Relaxed structures: YTaO4

Films of YTaO4 with (010) faces were cut to different thicknesses. Each has the bulk's composition, and bare surfaces. Indices refer to the conventional cell of the ordered crystal (P21/c). The in-plane lattice was held at the bulk's, and all atoms relaxed.

YTaO4 (P21/c), relaxed in PBE (CP2K):
{"group": "P2_1/c", "cell": {"a": 5.864, "b": 4.98, "c": 5.785, "beta": 110.1}, "sites": [["O", "4e", 0.1195, 0.2144, 0.3144], ["O", "4e", 0.3227, 0.6564, 0.6171], ["Ta", "2a", 0, 0, 0], ["Y", "2d", 0.5, 0, 0.5]]}

The (010) surface of YTaO4 (P21/c), 4.9 Å film, relaxed in PBEsol (Quantum ESPRESSO):
12
Lattice="5.7568 0.0017 0 -2.0269 5.4644 0 0 0 17.5843" pbc="T T F"
O 2.407 4.446 6.42
O 0.748 1.119 6.709
Ta 5.251 0.103 7.611
Y 2.038 2.653 7.635
O 3.836 1.283 8.23
O 3.68 4.063 8.717
O 0.801 4.062 8.867
O 0.957 1.282 9.354
Y -0.84 2.652 9.949
Ta 2.372 0.103 9.973
O 3.627 1.12 10.875
O -0.471 4.445 11.165

The (010) surface of YTaO4 (P21/c), 4.9 Å film, relaxed in PBE (CP2K):
12
Lattice="5.7857 0.0118 0 -2.0274 5.5032 0 0 0 17.5843" pbc="T T F"
O 2.415 4.483 6.385
O 0.76 1.098 6.705
Ta 5.264 0.099 7.561
Y 2.045 2.669 7.622
O 3.903 1.328 8.188
O 3.687 4.128 8.698
O 0.795 4.122 8.886
O 1.01 1.322 9.396
Ta 2.371 0.093 10.023
Y -0.848 2.664 9.962
O 3.653 1.104 10.88
O -0.478 4.477 11.199

The (010) surface of YTaO4 (P21/c), 7.4 Å film, relaxed in PBEsol (Quantum ESPRESSO):
18
Lattice="5.7568 0.0017 0 -2.0269 5.4644 0 0 0 20.0589" pbc="T T F"
O 0.526 1.278 6.503
O 2.167 4.619 6.588
Y 1.874 2.662 7.553
Ta 3.491 5.446 7.596
O 3.848 3.631 8.238
O 1.443 0.639 8.836
O 4.296 0.836 8.825
O 0.837 3.687 9.161
Ta 2.878 0.001 10.029
Y -1.013 2.732 10.029
O 2.892 1.779 10.898
O -0.566 4.63 11.234
O 2.287 4.827 11.223
O -0.118 1.835 11.821
Ta 0.239 0.02 12.463
Y 1.856 2.804 12.506
O 1.563 0.847 13.471
O 3.204 4.188 13.556

The (010) surface of YTaO4 (P21/c), 7.4 Å film, relaxed in PBE (CP2K):
18
Lattice="5.7857 0.0118 0 -2.0274 5.5032 0 0 0 20.0589" pbc="T T F"
O 0.488 1.308 6.501
O 2.203 4.689 6.565
Y 1.87 2.703 7.524
Ta 3.52 5.493 7.575
O 3.87 3.675 8.22
O 1.5 0.647 8.797
O 4.357 0.816 8.848
O 0.852 3.727 9.167
Ta 2.893 0.006 10.029
Y -1.014 2.752 10.029
O 2.906 1.788 10.892
O -0.599 4.699 11.211
O 2.258 4.868 11.262
O -0.112 1.84 11.839
Ta 0.238 0.022 12.484
Y 1.888 2.812 12.535
O 1.555 0.826 13.494
O 3.271 4.207 13.558

The (010) surface of YTaO4 (P21/c), 9.9 Å film, relaxed in PBEsol (Quantum ESPRESSO):
24
Lattice="5.7568 0.0017 0 -2.0269 5.4644 0 0 0 22.5335" pbc="T T F"
O 0.422 1.405 6.512
O 2.101 4.731 6.581
Y 1.812 2.766 7.51
Ta 5.473 0.049 7.584
O 3.834 3.69 8.2
O 1.522 0.721 8.725
O 4.372 0.831 8.923
O 0.855 3.729 9.19
Ta 2.736 0.063 10.021
Y 4.708 2.819 10.041
O 2.974 1.76 10.927
O -0.647 4.769 11.169
O 2.232 4.77 11.365
O 0.096 1.76 11.607
Ta 5.615 0.064 12.512
Y 1.83 2.818 12.492
O 3.734 3.73 13.344
O 1.494 0.83 13.611
O 4.4 0.722 13.809
O 0.956 3.689 14.333
Ta 2.594 0.049 14.95
Y 4.69 2.767 15.023
O 3.301 1.406 16.022
O -0.777 4.73 15.953

The (010) surface of YTaO4 (P21/c), 9.9 Å film, relaxed in PBE (CP2K):
24
Lattice="5.7857 0.0118 0 -2.0274 5.5032 0 0 0 22.5335" pbc="T T F"
O 0.416 1.403 6.496
O 2.136 4.778 6.533
Ta 5.486 0.052 7.546
Y 1.82 2.794 7.474
O 3.854 3.741 8.179
O 1.539 0.738 8.719
O 4.396 0.832 8.887
O 0.87 3.778 9.171
Ta 2.733 0.071 10.008
Y -1.036 2.825 10.025
O 2.993 1.766 10.905
O -0.629 4.808 11.153
O 2.264 4.814 11.381
O 0.1 1.761 11.629
Ta 5.625 0.077 12.525
Y 1.857 2.831 12.508
O 3.763 3.784 13.363
O 1.503 0.826 13.647
O 4.432 0.744 13.815
O 0.961 3.735 14.355
Ta 2.594 0.046 14.988
Y 4.712 2.8 15.059
O 3.308 1.409 16.038
O -0.757 4.772 16.001
